Relaxed structures: ScInN2

One point defect at a time was put into ScInN2: In-on-Sc antisite; In vacancy. The perfect cell has 28 atoms. Its lattice was held, and the atoms relaxed.

A neutral In-on-Sc antisite in ScInN2 (R-3m), 28-atom cell, relaxed in PBE (VASP):
{"group": "R-3", "cell": {"a": 8.693, "c": 15.766}, "sites": [["In", "3a", 0, 0, 0], ["In", "3b", 0, 0, 0.5], ["In", "18f", 0.0495, 0.8111, 0.1667], ["N", "6c", 0, 0, 0.2555], ["N", "18f", 0.0471, 0.8097, 0.4116], ["N", "18f", 0.0481, 0.8068, 0.9182], ["Sc", "18f", 0.0468, 0.8102, 0.6667]]}

A neutral In vacancy in ScInN2 (R-3m), 28-atom cell, spin-polarized, relaxed in PBE (VASP):
{"group": "R-3", "cell": {"a": 8.693, "c": 15.766}, "sites": [["In", "18f", 0.0522, 0.8061, 0.6675], ["N", "6c", 0, 0, 0.2441], ["N", "18f", 0.0448, 0.8094, 0.4201], ["N", "18f", 0.0513, 0.799, 0.9074], ["Sc", "3b", 0, 0, 0.5], ["Sc", "18f", 0.0481, 0.8159, 0.1614]]}
